Computed properties of Mg3CdZn2Te6 (P3m1)

Mg3CdZn2Te6 was derived from Mg3CdZn2Se6 (P3m1; itself made from ZnSe by substitution) by replacing Se by Te.

We optimised the atoms and lattice with plane-wave PBE in VASP, keeping the symmetry. We then ran the hybrid HSE06@PBE (GPAW) on the result. For comparison we relaxed it with the machine-learned potential MACE-MPA-0+D3(BJ).

Computing times, on virtual CPUs of a shared server
Method | k-points | One run
PBE (VASP) | 6×6×1 | not given
MS2 (GPAW) | 6×6×1 | 9.6 min on 4 CPUs
HSE06@PBE (GPAW) | 4×4×1 | 3.5 min on 4 CPUs
MACE-MPA-0+D3(BJ) | n/a | under 1 s on 1 CPU
One run is the wall time to compute the 12-atom cell from scratch, at fixed geometry with those k-points, plus any analysis of its bands, orbitals and charges, which differs between methods.

Spin-orbit coupling is left out of the properties listed below, though the crystal holds Te.

The crystal is trigonal (P3m1). Its primitive cell in POSCAR format:
Mg3CdZn2Te6
1.0
3.9266 0 -2.267
-3.9266 0 -2.267
0 22.3093 0
Mg Zn Te Cd
3 2 6 1
Direct
0.3333 0.6667 0.1667
0 0 0.4939
0.6667 0.3333 0.8396
0 0 0.0032
0.6667 0.3333 0.3302
0.3333 0.6667 0.0402
0.6667 0.3333 0.2101
0 0 0.3673
0.3333 0.6667 0.5373
0.6667 0.3333 0.7134
0 0 0.883
0.3333 0.6667 0.6652

Property | PBE | HSE06@PBE | MACE-MPA-0+D3(BJ)
Band gap (eV) | 1.07 | 1.78 | n/a
Formation energy (eV/atom) | −0.652 | n/a | −0.575
Volume per atom (Å³) | 33.10 | n/a | 31.96
Bulk modulus (GPa) | 37 | n/a | 45
Harmonic-mean electron mass (m_e) | 0.110 | n/a | n/a

In PBE the gap is direct; the valence edge is mainly Te p; the conduction edge is mainly Zn s and Te s. Local-orbital PBE in the program CP2K has no result, as it failed a test of convergence.

At 0 K, PBE finds a vibration that is very soft or unstable.